Relaxed structures: Tl2ZrBr6

Films of Tl2ZrBr6 were cut with (001) or (110) faces. Each has the bulk's composition, and bare surfaces. Indices refer to the conventional cell of the ordered crystal (C2/m). The in-plane lattice was held at the bulk's, and all atoms relaxed.

Tl2ZrBr6 (C2/m), relaxed in LDA (our DFT code):
{"group": "C2/m", "cell": {"a": 12.379, "b": 7.152, "c": 7.438, "beta": 126.78}, "sites": [["Br", "4i", 0.2456, 0.5, 0.6698], ["Br", "8j", 0.0418, 0.2536, 0.7977], ["Tl", "4i", 0.2408, 0, 0.7488], ["Zr", "2a", 0, 0, 0]]}

Tl2ZrBr6 (C2/m), relaxed in optB88-vdW (CP2K):
{"group": "C2/m", "cell": {"a": 12.852, "b": 7.449, "c": 7.621, "beta": 126.25}, "sites": [["Br", "4i", 0.2496, 0.5, 0.6867], ["Br", "8j", 0.0335, 0.2499, 0.79], ["Tl", "4i", 0.2444, 0, 0.7493], ["Zr", "2a", 0, 0, 0]]}

The (001) surface of Tl2ZrBr6 (C2/m), 12.2 Å film, relaxed in HSE06 (our DFT code):
18
Lattice="7.5894 0 0 -3.7947 6.5911 0 0 0 23.105" pbc="T T F"
Br 0 6.357 6.359
Tl 0 0.451 7.158
Br 1.874 3.243 7.189
Br 5.716 3.243 7.189
Zr 0 4.698 8.318
Br -1.833 6.103 9.619
Br 1.833 6.103 9.619
Tl 3.795 2.46 9.951
Br 0 2.974 10.337
Br 3.795 4.361 12.768
Tl 0 4.875 13.154
Br 1.961 1.232 13.486
Br 5.628 1.232 13.486
Zr 3.795 2.637 14.787
Tl 0 0.293 15.947
Br -1.921 4.092 15.916
Br 1.921 4.092 15.916
Br 3.795 0.978 16.746

The (001) surface of Tl2ZrBr6 (C2/m), 12.2 Å film, relaxed in PBEsol (VASP):
18
Lattice="7.329 0 0 -3.6645 6.3541 0 0 0 23.105" pbc="T T F"
Br 0 6.196 6.483
Tl 0 0.404 7.3
Br 1.868 3.09 7.286
Br 5.461 3.09 7.286
Zr 0 4.526 8.417
Br -1.812 5.904 9.754
Br 1.812 5.904 9.754
Tl 3.665 2.375 10.036
Br 0 2.777 10.402
Br 3.665 4.295 12.703
Tl 0 4.696 13.069
Br 1.853 1.168 13.351
Br 5.476 1.168 13.351
Zr 3.665 2.546 14.688
Tl 0 0.313 15.805
Br -1.797 3.982 15.819
Br 1.797 3.982 15.819
Br 3.665 0.875 16.622

The (001) surface of Tl2ZrBr6 (C2/m), 12.2 Å film, relaxed in r2SCAN (our DFT code):
18
Lattice="7.4826 0 0 -3.7413 6.4628 0 0 0 23.105" pbc="T T F"
Br 0 6.295 6.451
Tl 0 0.351 7.247
Br 1.883 3.155 7.215
Br 5.599 3.155 7.215
Zr 0 4.577 8.368
Br -1.829 5.955 9.727
Br 1.829 5.955 9.727
Tl 3.741 2.425 10.031
Br 0 2.8 10.352
Br 3.741 4.393 12.753
Tl 0 4.767 13.074
Br 1.912 1.237 13.378
Br 5.57 1.237 13.378
Zr 3.741 2.615 14.737
Tl 0 0.378 15.858
Br -1.858 4.037 15.89
Br 1.858 4.037 15.89
Br 3.741 0.898 16.654

The (001) surface of Tl2ZrBr6 (C2/m), 12.2 Å film, relaxed in LDA (our DFT code):
18
Lattice="7.1517 0 0 -3.5758 6.1889 0 0 0 23.105" pbc="T T F"
Br 0 5.987 6.568
Tl 0 0.268 7.368
Br 1.853 2.898 7.388
Br 5.299 2.898 7.388
Zr 0 4.332 8.49
Br -1.785 5.71 9.826
Br 1.785 5.71 9.826
Tl 3.576 2.265 10.14
Br 0 2.61 10.466
Br 3.576 4.277 12.639
Tl 0 4.623 12.965
Br 1.79 1.178 13.279
Br 5.361 1.178 13.279
Zr 3.576 2.556 14.615
Tl 0 0.431 15.737
Br -1.723 3.99 15.717
Br 1.723 3.99 15.717
Br 3.576 0.901 16.537

The (001) surface of Tl2ZrBr6 (C2/m), 12.2 Å film, relaxed in optB88-vdW (CP2K):
18
Lattice="7.447 0 0 -3.7235 6.4161 0 0 0 23.105" pbc="T T F"
Br 0 6.248 6.469
Tl 0 0.242 7.21
Br 1.898 3.098 7.209
Br 5.549 3.098 7.209
Zr 0 4.502 8.382
Br -1.834 5.869 9.777
Br 1.834 5.869 9.777
Tl 3.724 2.404 10.105
Br 0 2.688 10.351
Br 3.724 4.453 12.754
Tl 0 4.736 13
Br 1.889 1.272 13.328
Br 5.558 1.272 13.328
Zr 3.724 2.638 14.723
Tl 0 0.482 15.895
Br -1.825 4.042 15.896
Br 1.825 4.042 15.896
Br 3.724 0.892 16.636

The (110) surface of Tl2ZrBr6 (C2/m), 11.9 Å film, relaxed in HSE06 (our DFT code) (doubtful: the cells may differ in a second way, such as a distortion that only some of them made, so their differences needn't come from the stated change):
18
Lattice="7.6056 -0.0745 0 -3.6524 6.8072 0 0 0 22.4645" pbc="T T F"
Br 3.253 0.105 6.579
Br 5.897 2.781 6.622
Br 2.27 3.738 6.574
Tl 3.868 6.686 7.328
Zr 3.782 2.202 8.054
Tl 0.043 4.52 9.081
Br 5.267 0.686 9.632
Br 1.698 1.636 9.586
Br 4.306 4.267 9.626
Br -0.555 2.485 12.838
Br -1.516 6.066 12.832
Br 2.054 5.116 12.879
Tl 3.708 2.232 13.384
Zr -0.031 4.55 14.41
Tl 7.489 -0.009 15.136
Br 5.46 3.896 15.842
Br 1.482 3.014 15.89
Br 0.498 6.647 15.885

The (110) surface of Tl2ZrBr6 (C2/m), 11.9 Å film, relaxed in PBEsol (VASP) (doubtful: the cells may differ in a second way, such as a distortion that only some of them made, so their differences needn't come from the stated change):
18
Lattice="7.335 0.0023 0 -3.4567 6.5152 0 0 0 22.4645" pbc="T T F"
Br 3.171 0.055 6.697
Br 2.159 3.666 6.722
Br 5.779 2.763 6.778
Tl 3.821 6.421 7.46
Zr 3.673 2.137 8.182
Tl 0.061 4.361 9.241
Br 1.602 1.535 9.694
Br 5.151 0.642 9.764
Br 4.17 4.168 9.789
Br -0.486 2.366 12.676
Br -1.467 5.892 12.701
Br 2.082 4.999 12.77
Tl 3.623 2.173 13.224
Zr 0.011 4.397 14.283
Tl 7.198 0.115 15.005
Br 1.525 2.868 15.742
Br 5.24 3.773 15.687
Br 0.512 6.479 15.767

The (110) surface of Tl2ZrBr6 (C2/m), 11.9 Å film, relaxed in r2SCAN (our DFT code) (doubtful: the cells may differ in a second way, such as a distortion that only some of them made, so their differences needn't come from the stated change):
18
Lattice="7.4676 -0.016 0 -3.5355 6.631 0 0 0 22.4645" pbc="T T F"
Br 3.3 0.053 6.664
Br 2.174 3.67 6.692
Br 5.863 2.863 6.76
Tl 3.877 6.526 7.368
Zr 3.747 2.166 8.123
Tl 0.068 4.421 9.476
Br 5.272 0.701 9.738
Br 1.681 1.508 9.675
Br 4.186 4.225 9.769
Br -0.452 2.408 12.695
Br -1.538 5.932 12.727
Br 2.053 5.124 12.789
Tl 3.666 2.211 12.989
Zr -0.013 4.466 14.342
Tl 7.324 0.09 15.096
Br 5.338 3.753 15.704
Br 1.56 2.962 15.772
Br 0.434 6.579 15.801

The (110) surface of Tl2ZrBr6 (C2/m), 11.9 Å film, relaxed in LDA (our DFT code) (doubtful: the cells may differ in a second way, such as a distortion that only some of them made, so their differences needn't come from the stated change):
18
Lattice="7.1467 0.0463 0 -3.3285 6.34 0 0 0 22.4645" pbc="T T F"
Br 3.162 0.046 6.822
Br 2.107 3.637 6.867
Br -1.402 2.763 6.951
Tl 3.82 6.282 7.56
Zr 3.634 2.12 8.266
Tl 0.109 4.284 9.523
Br 1.592 1.482 9.785
Br 5.102 0.655 9.859
Br 4.082 4.114 9.914
Br -0.453 2.287 12.551
Br -1.474 5.746 12.605
Br 2.036 4.919 12.679
Tl 3.52 2.118 12.942
Zr -0.006 4.281 14.198
Tl 6.955 0.165 14.905
Br 5.03 3.638 15.514
Br 1.521 2.764 15.598
Br 0.467 6.355 15.643

The (110) surface of Tl2ZrBr6 (C2/m), 11.9 Å film, relaxed in optB88-vdW (CP2K) (doubtful: the cells may differ in a second way, such as a distortion that only some of them made, so their differences needn't come from the stated change):
18
Lattice="7.4178 -0.018 0 -3.5141 6.5624 0 0 0 22.4645" pbc="T T F"
Br 3.33 0.025 6.647
Br 2.112 3.619 6.679
Br 5.837 2.914 6.759
Tl 3.861 6.47 7.28
Zr 3.725 2.153 8.113
Tl 0.058 4.39 9.646
Br 1.675 1.435 9.695
Br 5.291 0.728 9.756
Br 4.105 4.227 9.788
Br -0.398 2.334 12.676
Br -1.584 5.834 12.709
Tl 3.649 2.172 12.818
Br 2.032 5.126 12.769
Zr -0.018 4.408 14.351
Tl 7.264 0.073 15.184
Br 5.288 3.629 15.706
Br 1.595 2.943 15.785
Br 0.377 6.536 15.817
